Relaxed structures: HfTi3O8

One point defect at a time was put into HfTi3O8: O vacancy (site 1 of 3); O vacancy (site 2 of 3); Ti vacancy (site 2 of 2). The perfect cell has 24 atoms. Its lattice was held, and the atoms relaxed.

A neutral O vacancy (site 1 of 3) in HfTi3O8 (Cmmm), 24-atom cell, relaxed in PBEsol (Quantum ESPRESSO):
{"group": "Imm2", "cell": {"a": 6.552, "b": 12.062, "c": 6.597}, "sites": [["Hf", "4d", 0, 0.2508, 0.9849], ["O", "2a", 0, 0, 0.2998], ["O", "2a", 0, 0, 0.7031], ["O", "2b", 0, 0.5, 0.3461], ["O", "4d", 0, 0.2373, 0.2972], ["O", "4d", 0, 0.248, 0.6813], ["O", "8e", 0.1952, 0.3854, 0.0027], ["O", "8e", 0.2074, 0.1202, 0.001], ["Ti", "2a", 0, 0, 0.0041], ["Ti", "2b", 0, 0.5, 0.0671], ["Ti", "4d", 0, 0.1147, 0.5016], ["Ti", "4d", 0, 0.3541, 0.47]]}
